Relaxed structures: Ta2Nb2C3

One point defect at a time was put into Ta2Nb2C3: C vacancy (site 3 of 3); Nb vacancy (6-fold site); Ta vacancy (3-fold site). The perfect cell has 28 atoms. Its lattice was held, and the atoms relaxed.

Ta2Nb2C3 (R3m), relaxed in PBE (GPAW):
{"group": "R3m", "cell": {"a": 3.133, "c": 30.745}, "sites": [["C", "3a", 0, 0, 0.004], ["C", "3a", 0, 0, 0.4975], ["C", "3a", 0, 0, 0.9153], ["Nb", "3a", 0, 0, 0.6265], ["Nb", "3a", 0, 0, 0.7905], ["Ta", "3a", 0, 0, 0.2057], ["Ta", "3a", 0, 0, 0.3754]]}

A neutral C vacancy (site 3 of 3) in Ta2Nb2C3 (R3m), 28-atom cell, relaxed in PBE (GPAW):
{"group": "R3m", "cell": {"a": 6.266, "c": 30.745}, "sites": [["C", "3a", 0, 0, 0.0007], ["C", "3a", 0, 0, 0.4986], ["C", "9b", 0.0026, 0.5013, 0.004], ["C", "9b", 0.1669, 0.3338, 0.2486], ["C", "9b", 0.1674, 0.3348, 0.831], ["Nb", "3a", 0, 0, 0.6252], ["Nb", "3a", 0, 0, 0.7915], ["Nb", "9b", 0.0001, 0.5001, 0.7908], ["Nb", "9b", 0.1692, 0.3384, 0.9601], ["Ta", "3a", 0, 0, 0.2069], ["Ta", "3a", 0, 0, 0.3756], ["Ta", "9b", 0.0063, 0.5031, 0.2056], ["Ta", "9b", 0.1672, 0.3345, 0.7086]]}

A neutral Nb vacancy (6-fold site) in Ta2Nb2C3 (R3m), 28-atom cell, relaxed in PBE (GPAW):
{"group": "R3m", "cell": {"a": 6.266, "c": 30.745}, "sites": [["C", "3a", 0, 0, 0.416], ["C", "3a", 0, 0, 0.5019], ["C", "3a", 0, 0, 0.9975], ["C", "9b", 0.0015, 0.5007, 0.9974], ["C", "9b", 0.0047, 0.5023, 0.4154], ["C", "9b", 0.007, 0.5035, 0.5053], ["Nb", "3a", 0, 0, 0.2914], ["Nb", "9b", 0.1671, 0.3341, 0.6244], ["Nb", "9b", 0.1726, 0.3452, 0.4579], ["Ta", "3a", 0, 0, 0.704], ["Ta", "3a", 0, 0, 0.877], ["Ta", "9b", 0.0027, 0.5013, 0.7083], ["Ta", "9b", 0.004, 0.502, 0.8733]]}

A neutral Ta vacancy (3-fold site) in Ta2Nb2C3 (R3m), 28-atom cell, relaxed in PBE (GPAW):
{"group": "R3m", "cell": {"a": 6.266, "c": 30.745}, "sites": [["C", "3a", 0, 0, 0.4155], ["C", "3a", 0, 0, 0.5046], ["C", "3a", 0, 0, 0.9959], ["C", "9b", 0.0004, 0.5002, 0.5046], ["C", "9b", 0.0009, 0.5004, 0.4156], ["C", "9b", 0.1676, 0.3352, 0.331], ["Nb", "3a", 0, 0, 0.1238], ["Nb", "3a", 0, 0, 0.2904], ["Nb", "9b", 0.004, 0.502, 0.2909], ["Nb", "9b", 0.1688, 0.3376, 0.4606], ["Ta", "3a", 0, 0, 0.7074], ["Ta", "9b", 0.0094, 0.5047, 0.8736], ["Ta", "9b", 0.167, 0.3341, 0.0393]]}
